Relaxed structures: LaAlO3

Films of LaAlO3 with (11-20) faces were cut to different thicknesses. Each has the bulk's composition, and bare surfaces. Indices refer to the conventional cell of the ordered crystal (R-3c). On the cubic axes of the simpler crystal in which Al and La aren't told apart, (11-20) is of the type {110}. The in-plane lattice was held at the bulk's, and all atoms relaxed.

The (11-20) surface of LaAlO3 (R-3c), 5.4 Å film, relaxed in r2SCAN:
20
Lattice="5.3575 0.0051 0 -0.0289 7.5843 0 0 0 18.1584" pbc="T T F"
O 0.487 1.138 6.773
O 2.705 4.932 6.773
La 1.596 3.035 7.583
La 1.581 6.827 7.58
O 4.274 3.038 7.869
O 4.26 6.83 7.872
Al 4.477 1.141 7.95
Al 4.072 4.934 7.95
O 2.741 1.14 8.621
O 0.451 4.931 8.621
O 0.062 1.137 9.537
O 3.129 4.933 9.537
Al 1.798 1.139 10.208
Al 1.393 4.932 10.208
O 1.596 3.035 10.289
O 1.581 6.827 10.287
La 4.274 3.038 10.575
La 4.26 6.83 10.579
O 3.165 1.141 11.386
O 0.026 4.93 11.386

The (11-20) surface of LaAlO3 (R-3c), 5.4 Å film, relaxed in r2SCAN+D4:
20
Lattice="5.3444 0.0052 0 -0.0286 7.5655 0 0 0 18.1584" pbc="T T F"
O 0.488 1.135 6.769
O 2.696 4.92 6.769
La 1.592 3.028 7.582
La 1.578 6.811 7.579
Al 4.466 1.139 7.947
O 4.264 3.03 7.862
Al 4.062 4.922 7.947
O 4.25 6.813 7.865
O 2.735 1.137 8.625
O 0.449 4.918 8.625
O 0.062 1.134 9.533
O 3.121 4.921 9.533
Al 1.794 1.136 10.211
Al 1.39 4.92 10.211
O 1.592 3.028 10.296
O 1.578 6.811 10.293
La 4.264 3.03 10.576
La 4.25 6.813 10.579
O 3.16 1.138 11.389
O 0.024 4.918 11.389

The (11-20) surface of LaAlO3 (R-3c), 8.0 Å film, relaxed in r2SCAN:
30
Lattice="5.3575 0.0051 0 -0.0289 7.5843 0 0 0 20.8348" pbc="T T F"
O 0.562 1.137 6.735
O 2.629 4.933 6.735
La 1.596 3.035 7.636
La 1.581 6.827 7.638
O 4.274 3.038 7.726
O 4.26 6.83 7.735
Al 4.48 1.142 7.836
Al 4.069 4.934 7.836
O 2.797 1.142 8.748
O 0.394 4.928 8.748
O 0.091 1.14 9.376
O 3.1 4.93 9.376
Al 1.603 1.139 10.417
O 1.596 3.035 10.422
La 4.274 3.038 10.417
Al 1.588 4.931 10.417
O 1.581 6.827 10.413
La 4.26 6.83 10.418
O 3.115 1.138 11.459
O 0.077 4.932 11.459
O 0.409 1.136 12.087
O 2.782 4.934 12.087
Al 4.083 1.141 12.998
Al 4.466 4.934 12.998
O 4.274 3.038 13.1
O 4.26 6.83 13.109
La 1.596 3.035 13.197
La 1.581 6.827 13.199
O 2.643 1.141 14.099
O 0.548 4.929 14.099

The (11-20) surface of LaAlO3 (R-3c), 8.0 Å film, relaxed in r2SCAN+D4:
30
Lattice="5.3444 0.0052 0 -0.0286 7.5655 0 0 0 20.8348" pbc="T T F"
O 0.563 1.135 6.736
O 2.621 4.921 6.736
La 1.592 3.028 7.64
La 1.578 6.811 7.641
O 4.264 3.03 7.727
O 4.25 6.813 7.735
Al 4.468 1.139 7.838
Al 4.06 4.922 7.838
O 2.79 1.139 8.753
O 0.393 4.917 8.753
O 0.091 1.137 9.376
O 3.093 4.919 9.376
Al 1.599 1.136 10.417
O 1.592 3.028 10.421
La 4.264 3.03 10.416
Al 1.585 4.919 10.417
O 1.578 6.811 10.414
La 4.25 6.813 10.418
O 3.107 1.136 11.459
O 0.077 4.92 11.459
O 0.408 1.134 12.081
O 2.776 4.921 12.081
Al 4.074 1.139 12.997
Al 4.454 4.922 12.997
O 4.264 3.03 13.1
O 4.25 6.813 13.107
La 1.592 3.028 13.194
La 1.578 6.811 13.194
O 2.635 1.138 14.099
O 0.548 4.917 14.099

The (11-20) surface of LaAlO3 (R-3c), 10.7 Å film, relaxed in r2SCAN:
40
Lattice="5.3575 0.0051 0 -0.0289 7.5843 0 0 0 23.5112" pbc="T T F"
O 0.574 1.138 6.727
O 2.617 4.933 6.727
La 1.596 3.035 7.637
La 1.581 6.827 7.637
O 4.274 3.038 7.715
O 4.26 6.83 7.721
Al 4.488 1.142 7.829
Al 4.061 4.934 7.829
O 2.809 1.141 8.77
O 0.382 4.93 8.77
O 0.099 1.139 9.354
O 3.092 4.931 9.354
Al 1.622 1.139 10.4
O 1.596 3.035 10.398
La 4.274 3.038 10.423
Al 1.57 4.931 10.4
O 1.581 6.827 10.393
La 4.26 6.83 10.425
O 3.128 1.139 11.536
O 0.063 4.932 11.536
O 0.449 1.136 11.975
O 2.742 4.934 11.975
Al 4.3 1.142 13.111
La 1.596 3.035 13.088
O 4.274 3.038 13.113
Al 4.249 4.934 13.111
La 1.581 6.827 13.086
O 4.26 6.83 13.118
O 2.778 1.142 14.157
O 0.414 4.929 14.157
O 0.131 1.138 14.741
O 3.061 4.932 14.741
Al 1.809 1.139 15.682
Al 1.382 4.931 15.682
O 1.596 3.035 15.796
O 1.581 6.827 15.791
La 4.274 3.038 15.874
La 4.26 6.83 15.874
O 3.253 1.14 16.784
O 5.296 4.935 16.784

The (11-20) surface of LaAlO3 (R-3c), 10.7 Å film, relaxed in r2SCAN+D4:
40
Lattice="5.3444 0.0052 0 -0.0286 7.5655 0 0 0 23.5112" pbc="T T F"
O 0.574 1.135 6.731
O 2.609 4.921 6.731
La 1.592 3.028 7.644
La 1.578 6.811 7.644
O 4.264 3.03 7.719
O 4.25 6.813 7.725
Al 4.476 1.139 7.834
Al 4.052 4.922 7.834
O 2.803 1.138 8.778
O 0.381 4.917 8.778
O 0.099 1.137 9.357
O 3.085 4.919 9.357
Al 1.618 1.136 10.403
O 1.592 3.028 10.402
La 4.264 3.03 10.427
Al 1.566 4.919 10.403
O 1.578 6.811 10.397
La 4.25 6.813 10.429
O 3.12 1.136 11.539
O 0.064 4.92 11.539
O 0.448 1.133 11.973
O 2.736 4.922 11.973
Al 4.29 1.139 13.108
La 1.592 3.028 13.084
O 4.264 3.03 13.109
Al 4.238 4.922 13.108
La 1.578 6.811 13.083
O 4.25 6.813 13.115
O 2.771 1.139 14.155
O 0.412 4.916 14.155
O 0.131 1.136 14.733
O 3.053 4.92 14.733
Al 1.804 1.137 15.677
Al 1.38 4.919 15.677
O 1.592 3.028 15.792
O 1.578 6.811 15.787
La 4.264 3.03 15.867
La 4.25 6.813 15.867
O 3.247 1.137 16.78
O 5.281 4.923 16.78
